Computed properties of Y2Ni3SbCl (R3m)

Y2Ni3SbCl was derived from Y2Ni3PCl (R3m; itself made from Ni3In2S2 by substitution) by replacing P by Sb.

VASP relaxed the cell in PBE, with PBE PAW potentials (Cl, Ni, Y_sv, Sb), a 450 eV cutoff, Gaussian smearing of 0.1 eV. A copy was also relaxed with the machine-learned potential MACE-MPA-0.

Computing times, on virtual CPUs of a shared server
Method | k-points | One run
PBE (VASP) | 9×9×9 | not given
MS2 (GPAW) | 9×9×9 | 6.8 min on 8 CPUs
MACE-MPA-0 | n/a | under 1 s on 1 CPU
One run is the wall time to compute the 7-atom cell from scratch, at fixed geometry with those k-points, plus any analysis of its bands, orbitals and charges, which differs between methods.

The density of states is a broadened average over interpolated bands, and can be 20% or more from the value at the Fermi level itself. The properties listed below are for a state with no moment on Ni.

Property | Method and value
Formation energy (eV/atom) | PBE gives −0.518, MACE-MPA-0 gives −0.553
Volume per atom (Å³) | PBE gives 18.97, MACE-MPA-0 gives 18.78
Density of states at E_F (states/eV per atom) | PBE gives 0.68

It has no band gap in PBE, and the states at the Fermi level are mainly Ni d and Y d.

At 0 K, MACE-MPA-0 finds it unstable against strain.

The crystal is trigonal, R3m (No. 160, hexagonal axes), with a = 5.543 Å, c = 14.975 Å. Its sites are Sb 3a (0, 0, 0.2865); Cl 3a (0, 0, 0.7109); Ni 9b (0.3523, 0.1761, 0.1630); Y 3a (0, 0, 0.5127), 3a (0, 0, 0.0007).